Computed properties of Li2CaOS (P4/mmm)

This crystal was built from Li2CaOSe (P4/mmm) by replacing Se by S.

How was it computed?
The geometry is from HSE06 (VASP, 520 eV cutoff) under symmetry constraints. Single-point runs followed with RPA@r2SCAN (VASP). Values from r2SCAN (VASP) follow a separate relaxation.

Computing times, on virtual CPUs of a shared AMD EPYC server
Method | k-points | One run
HSE06 (VASP) | 6×6×5 | 6.1 min on 16 CPUs
r2SCAN (VASP) | 6×6×5 | 66 s on 1 CPU
MS-PBEl (VASP) | 6×6×5 | 64 s on 1 CPU
r2SCAN+D4 (VASP) | 6×6×5 | 87 s on 1 CPU
HSE12s (VASP) | 4×4×4 | 2.4 min on 16 CPUs
RPA@r2SCAN (VASP) | n/a | 25 min on 8 CPUs
HSE06+BSE (VASP) | 6×6×6 | 8.2 min on 16 CPUs
One run is the wall time to compute the 5-atom cell from scratch, at fixed geometry with those k-points, plus any analysis of its bands, orbitals and charges, which differs between methods. Semilocal runs correct the energies, forces and stresses of HSE06 (VASP) and HSE12s (VASP) for a coarse k-mesh, and a single run's time leaves them out. The time of a method with +BSE in its name includes its semilocal bands and screening, but not the run whose gap it borrows. The RPA's time for a cell covers about twenty starts of its program, on the primitive cell and several k-meshes, which count as one run.

A machine-learned potential finds that this structure, once disturbed, distorts and gains at least 10 meV per atom. The formation energy's elemental references include the S8 molecule. The RPA's numerical error is about 5 meV per atom in a crystal with a clear gap and 15 in one without, or at times three times that, so it doesn't resolve smaller differences.

Where are the atoms?
data_Li2CaOS
_symmetry_space_group_name_H-M 'P4/mmm'
_symmetry_Int_Tables_number 123
_cell_length_a 3.954
_cell_length_b 3.954
_cell_length_c 4.631
_cell_angle_alpha 90
_cell_angle_beta 90
_cell_angle_gamma 90
loop_
_atom_site_label
_atom_site_fract_x
_atom_site_fract_y
_atom_site_fract_z
Li1 0 0.5 0.5
O1 0 0 0.5
Ca1 0 0 0
S1 0.5 0.5 0

What is known of its stability?
At 0 K, PBEsol in the program VASP finds it unstable, with imaginary vibration at the zone centre (down to 75i cm⁻¹).

What does the calculation predict?
Property | Method and value
Band gap (eV) | HSE06 gives 4.15, r2SCAN gives 3.33
Formation energy (eV/atom) | HSE06 gives −2.009, r2SCAN gives −2.143, RPA@r2SCAN gives −2.167
Volume per atom (Å³) | HSE06 gives 14.48, r2SCAN gives 14.53
Harmonic-mean electron mass (m_e) | r2SCAN gives 0.462
Harmonic-mean hole mass (m_e) | r2SCAN gives 0.77

In HSE06 the gap is indirect; the valence edge is mainly S p and O p. Excitons were added by the Bethe-Salpeter equation (HSE06+BSE, in VASP), on r2SCAN bands moved rigidly to the gap of HSE06. The equation's k-mesh and limited bands can put its refractive index 5% off, or 10% near the absorption edge. HSE06's gap is often 1 to 3 eV too narrow in a wide-gap crystal, and about 1 eV in a thin film, which puts the excitons too low by as much, and an index up to 15% too high. In HSE06+BSE, the mean refractive index at 589 nm is 2.24.